Monoclinic Ba2AgGa2O6 from first principles

Ba2AgGa2O6 was built from Ba2AgB2O6 (C2/m) by replacing B by Ga.

r2SCAN: meta-GGA DFT (VASP), gave the structure
PBEsol: plane-wave DFT (VASP), relaxed for itself
SevenNet-l3i5: machine-learned potential, relaxed for itself

Computing times, on virtual CPUs of a shared Intel Xeon server
Method | k-points | One run
r2SCAN (VASP) | 7×7×5 | 3.8 min on 8 CPUs
PBEsol (VASP) | 7×7×5 | 2.9 min on 6 CPUs
MVS (VASP) | 7×7×5 | 4.3 min on 6 CPUs
LAK (VASP) | 7×7×5 | 6.9 min on 6 CPUs
SevenNet-l3i5 | n/a | under 1 s on 1 CPU
One run is the wall time to compute the 11-atom cell from scratch, at fixed geometry with those k-points, plus any analysis of its bands, orbitals and charges, which differs between methods.

The cell's proportions changed by 45% as it relaxed. A machine-learned potential finds that this structure, once disturbed, distorts and gains at least 9 meV per atom. Optical values are for the mean permittivity over polarisations, from direct transitions, broadened by 0.1 eV or more, and lack excitons, local fields and phonons. They have a k-mesh of their own (10×10×8), which can leave them a few per cent off. In tests on transparent crystals, the index at 589 nm was typically 11% too high in PBEsol and 6% too high in r2SCAN.

The crystal is monoclinic (C2/m). Its primitive cell in JSON:
{"lattice_angstrom": [[6.6959, -2.9039, 0.0667], [6.6959, 2.9039, 0.0667], [-3.4631, 0.0, 4.9875]], "species": ["Ga", "Ga", "O", "O", "O", "O", "O", "O", "Ag", "Ba", "Ba"], "fractional": [[0.546, 0.546, 0.354], [0.454, 0.454, 0.646], [0.3876, 0.3876, 0.2672], [0.6124, 0.6124, 0.7328], [0.8574, 0.3628, 0.2889], [0.1426, 0.6372, 0.7111], [0.6372, 0.1426, 0.7111], [0.3628, 0.8574, 0.2889], [0.0, 0.0, 0.0], [0.2248, 0.2248, 0.7234], [0.7752, 0.7752, 0.2766]]}

At 0 K, SevenNet-l3i5 finds almost no stiffness against one strain.

Property | Method and value
Formation energy (eV/atom) | r2SCAN gives −2.076, PBEsol gives −1.947, SevenNet-l3i5 gives −1.858
Volume per atom (Å³) | r2SCAN gives 17.75, PBEsol gives 17.51, SevenNet-l3i5 gives 18.49
Reflectance at 589 nm (%) | r2SCAN gives 12.3, PBEsol gives 14.1
Refractive index at 589 nm | r2SCAN gives 2.07, PBEsol gives 2.19

It has no band gap in r2SCAN, and the states at the Fermi level are mainly Ag d and O p.